Relaxed structures: MoTe2

In a sheet of MoTe2, every Mo atom was replaced by Ti or W. Each began in the structure of MoTe2, and the atoms and the in-plane lattice relaxed within its symmetry.

A sheet of TiTe2, relaxed in PBE (GPAW):
6
Lattice="3.7393 0 0 0 6.4798 0 0 0 17.0851" pbc="T T F"
Te 2.804 0.538 6.794
Te 0.935 3.778 6.794
Ti 0.935 1.62 8.543
Ti 2.804 4.86 8.543
Te 2.804 2.702 10.291
Te 0.935 5.942 10.291

A sheet of TiTe2, held on the lattice of MoTe2, relaxed in PBE (GPAW):
6
Lattice="3.4572 0 0 0 6.3578 0 0 0 17.1122" pbc="T T F"
Te 2.593 0.506 6.722
Te 0.864 3.685 6.722
Ti 0.864 1.589 8.556
Ti 2.593 4.768 8.556
Te 2.593 2.673 10.39
Te 0.864 5.852 10.39
